Computed properties of MgZn2Ga3 (Cmmm)

The starting structure is a calculated one from the Alexandria database (agm005769057).

How was it computed?
PBEsol: plane-wave DFT (our DFT code), gave the structure
HSE06: hybrid DFT (our DFT code), relaxed for itself
PET-OMat-S: machine-learned potential, relaxed for itself

Computing times, on virtual CPUs of a shared AMD EPYC server
Method | k-points | One run
PBEsol (our DFT code) | 9×9×9 | 40 s on 1 CPU
r2SCAN (our DFT code) | 9×9×9 | 34 s on 1 CPU
OFR2 (VASP) | 9×9×9 | not given
HSE06 (our DFT code) | 7×7×7 | 40 s on 4 CPUs
PET-OMat-S | n/a | under 1 s on 1 CPU
One run is the wall time to compute the 6-atom cell from scratch, at fixed geometry with those k-points, plus any analysis of its bands, orbitals and charges, which differs between methods.

PBEsol: This metal's shear constants change too much with the k-mesh or smearing to give. HSE06 tends to make a metal's bands too wide and its moments too large, so a GGA is often nearer to measurement. The density of states is a broadened average over interpolated bands, and can be 20% or more from the value at the Fermi level itself.

Where are the atoms?
The crystal is orthorhombic (Cmmm). Its primitive cell in POSCAR format:
MgZn2Ga3
1.0
2.0464 -6.0606 0
2.0464 6.0606 0
0 0 3.9962
Mg Zn Ga
1 2 3
Direct
0 0 0
0.6716 0.3284 0
0.3284 0.6716 0
0.5 0.5 0.5
0.829 0.171 0.5
0.171 0.829 0.5

What does the calculation predict?
Formation energy (eV/atom): PBEsol gives −0.032, HSE06 gives −0.016, PET-OMat-S gives −0.029
Volume per atom (Å³): PBEsol gives 16.52, HSE06 gives 17.28, PET-OMat-S gives 17.58
Bulk modulus (GPa): PBEsol gives 63, HSE06 gives 58, PET-OMat-S gives 52
Density of states at E_F (states/eV per atom): PBEsol gives 0.35, HSE06 gives 0.31
Highest phonon at Γ (cm⁻¹): PBEsol gives 244, HSE06 gives 235, PET-OMat-S gives 216

It has no band gap in PBEsol. It has none in HSE06 either. TM in the program VASP has no result, as its relaxation didn't settle in 14 steps.

What is known of its stability?
At 0 K, PBEsol finds no imaginary vibration at the zone centre, though PET-OMat-S finds it unstable, with imaginary vibration in a supercell of 48 atoms (down to 31i cm⁻¹).